Relaxed structures: Fe18ReGe17

A second Re atom was put on Ge sites at different distances from the first, in Re-doped FeGe. All runs used one cell of 36 atoms, in which the atoms and the lattice relaxed.

Fe18ReGe17 (P-62m), spin-polarized, relaxed in r2SCAN:
{"group": "P-62m", "cell": {"a": 8.607, "c": 8.28}, "sites": [["Fe", "6i", 0, 0.8331, 0.2388], ["Fe", "12l", 0.1659, 0.6648, 0.2522], ["Ge", "1a", 0, 0, 0], ["Ge", "2c", "1/3", "2/3", 0], ["Ge", "2d", "1/3", "2/3", 0.5], ["Ge", "3f", 0, 0.6572, 0], ["Ge", "3g", 0, 0.693, 0.5], ["Ge", "6i", 0, 0.3302, 0.2619], ["Re", "1b", 0, 0, 0.5]]}

Fe18ReGe17 (P-62m), spin-polarized, relaxed in PBEsol:
{"group": "P-62m", "cell": {"a": 8.472, "c": 7.99}, "sites": [["Fe", "6i", 0, 0.8322, 0.2435], ["Fe", "12l", 0.1653, 0.6633, 0.2516], ["Ge", "1a", 0, 0, 0], ["Ge", "2c", "1/3", "2/3", 0], ["Ge", "2d", "1/3", "2/3", 0.5], ["Ge", "3f", 0, 0.6615, 0], ["Ge", "3g", 0, 0.6833, 0.5], ["Ge", "6i", 0, 0.33, 0.2549], ["Re", "1b", 0, 0, 0.5]]}

Fe9ReGe8 (Cmmm), close pair, spin-polarized, relaxed in r2SCAN:
{"group": "Cmmm", "cell": {"a": 8.612, "b": 14.774, "c": 8.326}, "sites": [["Fe", "4l", 0, 0.5, 0.2174], ["Fe", "8m", 0.25, 0.25, 0.2541], ["Fe", "8n", 0, 0.1685, 0.2552], ["Fe", "16r", 0.2487, 0.0828, 0.2447], ["Ge", "4g", 0.1845, 0.5, 0], ["Ge", "4k", 0, 0, 0.256], ["Ge", "8n", 0, 0.3387, 0.2745], ["Ge", "8p", 0.1628, 0.1711, 0], ["Ge", "8q", 0.1813, 0.1557, 0.5], ["Re", "4h", 0.1383, 0.5, 0.5]]}

Fe9ReGe8 (Cmmm), close pair, spin-polarized, relaxed in PBEsol:
{"group": "Cmmm", "cell": {"a": 8.512, "b": 14.545, "c": 8.025}, "sites": [["Fe", "4l", 0, 0.5, 0.278], ["Fe", "8m", 0.25, 0.25, 0.2464], ["Fe", "8n", 0, 0.17, 0.2468], ["Fe", "16r", 0.2457, 0.083, 0.2519], ["Ge", "4h", 0.18, 0.5, 0.5], ["Ge", "4k", 0, 0, 0.2487], ["Ge", "8n", 0, 0.339, 0.2275], ["Ge", "8p", 0.1733, 0.1596, 0], ["Ge", "8q", 0.1641, 0.1702, 0.5], ["Re", "4g", 0.1405, 0.5, 0]]}

Fe9ReGe8 (Cm), middle pair, spin-polarized, relaxed in r2SCAN:
{"group": "Cm", "cell": {"a": 8.545, "b": 14.9, "c": 8.292, "beta": 90.19}, "sites": [["Fe", "2a", 0.4975, 0, 0.9919], ["Fe", "2a", 0.499, 0, 0.5085], ["Fe", "4b", 0.0002, 0.1662, 0.0005], ["Fe", "4b", 0.2483, 0.0844, 0.9845], ["Fe", "4b", 0.2493, 0.2515, 0.0016], ["Fe", "4b", 0.2496, 0.2511, 0.4976], ["Fe", "4b", 0.2509, 0.4173, 0.4997], ["Fe", "4b", 0.2513, 0.0847, 0.5087], ["Fe", "4b", 0.2521, 0.4181, 0.0035], ["Fe", "4b", 0.5, 0.3316, 0.4989], ["Ge", "2a", 0.0064, 0, 0.4193], ["Ge", "2a", 0.1346, 0.5, 0.2503], ["Ge", "2a", 0.1788, 0.5, 0.7514], ["Ge", "2a", 0.3303, 0, 0.7478], ["Ge", "4b", 0.1614, 0.1702, 0.7479], ["Ge", "4b", 0.1778, 0.1582, 0.2475], ["Ge", "4b", 0.3361, 0.3367, 0.7504], ["Ge", "4b", 0.3389, 0.3411, 0.2487], ["Ge", "4b", 0.4989, 0.1659, 0.0005], ["Ge", "4b", 0.4999, 0.1656, 0.4982], ["Re", "2a", 0.016, 0, 0.1084], ["Re", "2a", 0.3079, 0, 0.246]]}

Fe9ReGe8 (Cm), middle pair, spin-polarized, relaxed in PBEsol:
{"group": "Cm", "cell": {"a": 8.433, "b": 14.703, "c": 7.989, "beta": 90.06}, "sites": [["Fe", "2a", 0.4983, 0, 0.9994], ["Fe", "2a", 0.4995, 0, 0.5057], ["Fe", "4b", 0.0006, 0.1633, 0.0004], ["Fe", "4b", 0.0006, 0.1687, 0.4989], ["Fe", "4b", 0.2486, 0.2521, 0.4992], ["Fe", "4b", 0.249, 0.2515, 0.9991], ["Fe", "4b", 0.2495, 0.084, 0.9873], ["Fe", "4b", 0.2497, 0.4172, 0.4987], ["Fe", "4b", 0.2523, 0.0857, 0.5048], ["Fe", "4b", 0.2534, 0.4192, 0.0048], ["Ge", "2a", 0.0055, 0, 0.4272], ["Ge", "2a", 0.1472, 0.5, 0.2502], ["Ge", "2a", 0.1743, 0.5, 0.7524], ["Ge", "2a", 0.3273, 0, 0.7486], ["Ge", "4b", 0.0001, 0.3332, 0.9976], ["Ge", "4b", 0.1632, 0.1688, 0.7488], ["Ge", "4b", 0.1753, 0.1628, 0.2471], ["Ge", "4b", 0.3349, 0.3359, 0.2485], ["Ge", "4b", 0.3354, 0.3375, 0.7512], ["Ge", "4b", 0.4988, 0.1657, 0.5017], ["Re", "2a", 0.0181, 0, 0.0951], ["Re", "2a", 0.3069, 0, 0.2451]]}

Fe9ReGe8 (P-62m), far pair, spin-polarized, relaxed in r2SCAN:
{"group": "P-62m", "cell": {"a": 8.579, "c": 4.182}, "sites": [["Fe", "3f", 0, 0.1672, 0], ["Fe", "6j", 0.1659, 0.5018, 0], ["Ge", "2d", "1/3", "2/3", 0.5], ["Ge", "3f", 0, 0.6704, 0], ["Ge", "3g", 0, 0.3136, 0.5], ["Re", "1b", 0, 0, 0.5]]}

Fe9ReGe8 (P-62m), far pair, spin-polarized, relaxed in PBEsol:
{"group": "P-62m", "cell": {"a": 8.466, "c": 4.009}, "sites": [["Fe", "3f", 0, 0.8327, 0], ["Fe", "6j", 0.164, 0.6599, 0], ["Ge", "2d", "1/3", "2/3", 0.5], ["Ge", "3f", 0, 0.3272, 0], ["Ge", "3g", 0, 0.6769, 0.5], ["Re", "1b", 0, 0, 0.5]]}
